Magnetic moments of Eu2YNi9Ga6 (P6/mmm)

The starting structure is that of YNi3Ga2 (P6/mmm), with the Y on one of its sites replaced by Eu.

VASP relaxed the atoms and the lattice in PBE+U, with PBE PAW potentials (Ni_pv, Ga_d, Y_sv, Eu), a 520 eV cutoff, Gaussian smearing of 0.1 eV, U = 6 eV on Eu f and 4×4×7 k-points along the computed cell's own vectors. The spins are collinear and spin–orbit coupling is left out, so no moment has an orbital part. An atom's moment is the part within a sphere round it, so the atoms' moments needn't add up to the cell's. In a test, a search of spin orders like the one below ended with antiparallel spins for three in four known antiferromagnets, and with parallel ones for seven in eight ferromagnets.

Computing times, on virtual CPUs of a shared Intel Xeon server
Method | k-points | Work | Runs | Total CPU time
PBE+U (VASP) | 4×4×7 | 1 cell of 18 atoms, relaxed | 4 | 19 h
A total includes any relaxation, mostly from another method's geometry, and further runs for band edges, spin states, other properties or references, whose cells and meshes can differ.

The PBE+U formation energy is against the pure elements, each relaxed by the same method, and has no fitted corrections. In a test on known compounds, such values lay typically 0.05 eV per atom from measured enthalpies, and over 0.18 in one case of ten. It doesn't show whether the crystal is stable against other compounds.

The crystal is hexagonal, P6/mmm (No. 191), with a = 9.058 Å, c = 3.942 Å. These and the sites are of the conventional cell, and the computed one has 18 atoms.

Element | Site | Position | Spin moment in PBE+U (μB)
Ni | 6l | 0.1751, 0.3503, 0 | −0.02
Ni | 3f | 0, 1/2, 0 | −0.03
Ga | 6k | 0, 0.3147, 1/2 | 0.00
Y | 1a | 0, 0, 0 | 0.01
Eu | 2d | 1/3, 2/3, 1/2 | 6.70

Net spin moment of the 18-atom cell: PBE+U gives 14.05 μB
Formation energy: PBE+U gives −0.448 eV/atom
Volume: PBE+U gives 15.56 Å³ per atom

In PBE+U the state given has parallel spins, and no gap or one of under 0.1 eV. Its spins started with sizes of 1.5 μB on Ni and 7 μB on Eu. The crystal was first relaxed from a start with the spin of Eu opposed to those of the 3d metals, and two other patterns of signs were then tried at that geometry. The first state is the one given. The nearest other had antiparallel spins that cancel, and lay 6 meV per atom of Eu above it. So small a difference leaves the true order open. The relaxation kept the symmetry of the atoms and their starting spins. Any distortions of under 0.02 Å were then averaged out.